Relaxed structures: CaMgOS

Hydrostatic pressure was applied to CaMgOS. The atoms and the lattice relaxed at each pressure.

CaMgOS (R3m), at 2.5 GPa, relaxed in PBEsol (VASP):
{"group": "R3m", "cell": {"a": 3.485, "c": 17.175}, "sites": [["Ca", "3a", 0, 0, 0.4861], ["Mg", "3a", 0, 0, 0.0087], ["O", "3a", 0, 0, 0.7466], ["S", "3a", 0, 0, 0.2586]]}

CaMgOS (R3m), at 5 GPa, relaxed in PBEsol (VASP):
{"group": "R3m", "cell": {"a": 3.456, "c": 17.048}, "sites": [["Ca", "3a", 0, 0, 0.4862], ["Mg", "3a", 0, 0, 0.0092], ["O", "3a", 0, 0, 0.7461], ["S", "3a", 0, 0, 0.2585]]}

CaMgOS (R3m), at 7.5 GPa, relaxed in PBEsol (VASP):
{"group": "R3m", "cell": {"a": 3.429, "c": 16.934}, "sites": [["Ca", "3a", 0, 0, 0.5137], ["Mg", "3a", 0, 0, 0.9904], ["O", "3a", 0, 0, 0.2543], ["S", "3a", 0, 0, 0.7416]]}
